Computed properties of WFeCo3Cu3 (P-4m2)

This crystal was built from MoFeCo3Cu3 (P-4m2; itself made from MnNi3 by substitution) by replacing Mo by W.

The geometry is from PBEsol (VASP, 500 eV cutoff) under symmetry constraints. Values from the machine-learned potential MACE-MPA-0 follow a separate relaxation.

Computing times, on virtual CPUs of a shared server
Method | k-points | One run
PBEsol (VASP) | 11×11×5 | 2.3 min on 6 CPUs
MACE-MPA-0 | n/a | under 1 s on 1 CPU
One run is the wall time to compute the 8-atom cell from scratch, at fixed geometry with those k-points, plus any analysis of its bands, orbitals and charges, which differs between methods.

The density of states is a broadened average over interpolated bands, and can be 20% or more from the value at the Fermi level itself. The spins were started parallel, and another order may lie lower.

The crystal is tetragonal (P-4m2). Its primitive cell in extended XYZ format, in Å:
8
Lattice="3.5463 0 0 0 3.5463 0 0 0 7.213" pbc="T T T"
Fe 0 0 0
Co 1.773 0 1.802
Co 1.773 1.773 3.606
Co 0 1.773 5.411
Cu 1.773 1.773 0
Cu 0 1.773 1.744
Cu 1.773 0 5.469
W 0 0 3.606

Property | Method and value
Formation energy (eV/atom) | PBEsol gives 0.160, MACE-MPA-0 gives 0.155
Spin moment per atom (μB) | PBEsol gives 0.52
Volume per atom (Å³) | PBEsol gives 11.34, MACE-MPA-0 gives 11.82
Bulk modulus (GPa) | MACE-MPA-0 gives 181
Density of states at E_F (states/eV per atom) | PBEsol gives 0.96

It has no band gap in PBEsol, and the states at the Fermi level are mainly Co d and Fe d.

At 0 K, MACE-MPA-0 finds no imaginary vibration in a supercell of 32 atoms. In PBEsol it is unstable against its elements.